Cubic LiPd2 from first principles

This crystal was modelled from LiPt2 (Fd-3m) by replacing Pt by Pd.

PBEsol: plane-wave DFT (VASP), gave the structure
HSE06: hybrid DFT (VASP), relaxed for itself
SevenNet-0: machine-learned potential, relaxed for itself
LDA: plane-wave DFT (GPAW), relaxed for itself

Computing times, on virtual CPUs of a shared AMD EPYC server
Method | k-points | One run
PBEsol (VASP) | 9×9×9 | not given
LDA (GPAW) | 9×9×9 | 72 s on 2 CPUs
OFR2 (VASP) | 9×9×9 | not given
HSE06 (VASP) | 8×8×8 | not given
SevenNet-0 | n/a | under 1 s on 1 CPU
PBEsol+DMFT (w2dynamics) | 14×14×14 | not given
One run is the wall time to compute the 6-atom cell from scratch, at fixed geometry with those k-points, plus any analysis of its bands, orbitals and charges, which differs between methods. HSE06 (VASP) takes its exact exchange from every second k-point along each axis. DMFT's k-points and times are for primitive cells, which can have fewer atoms, and one run covers its bands and all the iterations of its loop.

HSE06 tends to make a metal's bands too wide and its moments too large, so a GGA is often nearer to measurement. The density of states is a broadened average over interpolated bands, and can be 20% or more from the value at the Fermi level itself.

Property | PBEsol | HSE06 | SevenNet-0 | LDA
Formation energy (eV/atom) | −0.185 | −0.294 | −0.212 | −0.189
Volume per atom (Å³) | 16.15 | 16.62 | 17.27 | 15.71
Bulk modulus (GPa) | 108 | n/a | 117 | n/a
Density of states at E_F (states/eV per atom) | 0.46 | 0.32 | n/a | 0.44
Shear modulus (GPa) | 54 | n/a | 34 | n/a
Debye temperature from elasticity (K) | 350 | n/a | 284 | n/a
Highest phonon at Γ (cm⁻¹) | 329 | n/a | 300 | n/a

It has no band gap in PBEsol, and the states at the Fermi level are mainly Pd d. It has none in HSE06 either. Dynamical mean-field theory (PBEsol+DMFT in w2dynamics; U = 5.1 eV and J = 0.7 eV on Pd d) describes the paramagnet at 600 K. Such results depend on U and J. The paramagnet is a Fermi liquid. It has a mass enhancement of 1.1 and no large unscreened d moment.

At 0 K, PBEsol finds no imaginary vibration at the zone centre, though SevenNet-0 finds it unstable, with imaginary vibration at the zone centre (down to 34i cm⁻¹).

The crystal is cubic (Fd-3m). Its primitive cell in extended XYZ format, in Å:
6
Lattice="0 3.6457 3.6457 3.6457 0 3.6457 3.6457 3.6457 0" pbc="T T T"
Li 0 0 0
Li 1.823 1.823 1.823
Pd 4.557 4.557 4.557
Pd 4.557 2.734 2.734
Pd 2.734 4.557 2.734
Pd 2.734 2.734 4.557